Computed properties of Sr2Pd2Ga (C2/c)

The starting structure is a calculated one from the Alexandria database (agm002151752).

How was it computed?
r2SCAN: meta-GGA DFT (our DFT code), gave the structure
PBEsol: plane-wave DFT (our DFT code), relaxed for itself
MACE-MPA-0: machine-learned potential, relaxed for itself

Computing times, on virtual CPUs of a shared AMD EPYC server
Method | k-points | One run
r2SCAN (our DFT code) | 6×6×4 | 83 s on 1 CPU
r2SCAN (VASP) | 6×6×4 | not given
PBEsol (our DFT code) | 6×6×4 | 58 s on 1 CPU
rMS-RPBEl (VASP) | 6×6×4 | not given
r2SCAN+SOC (our DFT code) | 6×6×4 | 2 min on 2 CPUs
HSE06 (our DFT code) | 6×6×4 | 76 s on 6 CPUs
MACE-MPA-0 | n/a | under 1 s on 1 CPU
One run is the wall time to compute the 10-atom cell from scratch, at fixed geometry with those k-points, plus any analysis of its bands, orbitals and charges, which differs between methods.

The density of states is a broadened average over interpolated bands, and can be 20% or more from the value at the Fermi level itself.

Where are the atoms?
Monoclinic, C2/c (No. 15), with a = 10.173 Å, b = 5.992 Å, c = 8.062 Å, β = 102.5°
Ga 4e (0, 0.618, 1/4)
Sr 8f (0.1501, 0.132, 0.149)
Pd 8f (0.1251, 0.629, 0.004)

What is known of its stability?
At 0 K, PBEsol finds no imaginary vibration at the zone centre.

What does the calculation predict?
Property | Method and value
Formation energy (eV/atom) | r2SCAN gives −0.717, PBEsol gives −0.672, MACE-MPA-0 gives −0.681
Volume per atom (Å³) | r2SCAN gives 23.98, PBEsol gives 23.25, MACE-MPA-0 gives 24.78
Bulk modulus (GPa) | PBEsol gives 58, MACE-MPA-0 gives 43
Density of states at E_F (states/eV per atom) | r2SCAN gives 0.30, PBEsol gives 0.36
Shear modulus (GPa) | PBEsol gives 26, MACE-MPA-0 gives 22
Debye temperature from elasticity (K) | PBEsol gives 234, MACE-MPA-0 gives 214
Highest phonon at Γ (cm⁻¹) | PBEsol gives 202, MACE-MPA-0 gives 178

It has no band gap in r2SCAN. It has none in HSE06 either.